Crystal record: K2TeIBr3 (Fmm2)

K2TeIBr3 was built from K2TeI4 (I4/mmm) by replacing 75% of the I by Br in an ordered pattern.

How was it computed?
Structure relaxed by HSE06 in the program VASP. Relaxed separately: r2SCAN (VASP) and the machine-learned potential PET-MAD-S 1.6.

Computing times, on virtual CPUs of a shared Intel Xeon server
Method | k-points | One run
HSE06 (VASP) | 2×2×2 | 4 min on 1 CPU
r2SCAN (VASP) | 4×4×4 | 3.3 min on 1 CPU
DD-r2SCANH (VASP) | 3×3×3 | 3.3 min on 6 CPUs
PET-MAD-S 1.6 | n/a | under 1 s on 1 CPU
One run is the wall time to compute the 7-atom cell from scratch, at fixed geometry with those k-points, plus any analysis of its bands, orbitals and charges, which differs between methods. One run of DD-r2SCANH (VASP) leaves out the run for its permittivity. Semilocal runs correct the energies, forces and stresses of HSE06 (VASP) for a coarse k-mesh, and a single run's time leaves them out.

Spin-orbit coupling is left out of the properties listed below, though the crystal holds I and Te. The formation energy's elemental references include the Br2 molecule and the I2 molecule. The HSE06 k-mesh is coarse, which can put its gap about 0.1 eV off.

Where are the atoms?
data_K2TeIBr3
_symmetry_space_group_name_H-M 'Fmm2'
_symmetry_Int_Tables_number 42
_cell_length_a 8.847
_cell_length_b 11.715
_cell_length_c 10.729
_cell_angle_alpha 90
_cell_angle_beta 90
_cell_angle_gamma 90
loop_
_atom_site_label
_atom_site_fract_x
_atom_site_fract_y
_atom_site_fract_z
K1 0.25 0.25 0.2528
Te1 0 0 0.0026
Br1 0 0.235 0.0016
Br2 0 0 0.2597
I1 0 0 0.7289

What is known of its stability?
At 0 K, PBEsol in the program VASP finds a vibration that is very soft or unstable. Its HSE06 energy of mixing from K2TeI4 and K2TeBr4 in the I4/mmm structure is +4 meV/atom.

What does the calculation predict?
Property | Method and value
Band gap (eV) | HSE06 gives 2.57, r2SCAN gives 1.77
Formation energy (eV/atom) | HSE06 gives −1.201, r2SCAN gives −1.319, PET-MAD-S 1.6 gives −1.337
Volume per atom (Å³) | HSE06 gives 39.71, r2SCAN gives 38.18, PET-MAD-S 1.6 gives 38.05
Bulk modulus (GPa) | HSE06 gives 9, r2SCAN gives 11, PET-MAD-S 1.6 gives 11

In HSE06 the gap is indirect; the valence edge is mainly Te p. The hybrid DD-r2SCANH in the program VASP disagrees on the band gap, giving 3.55 eV.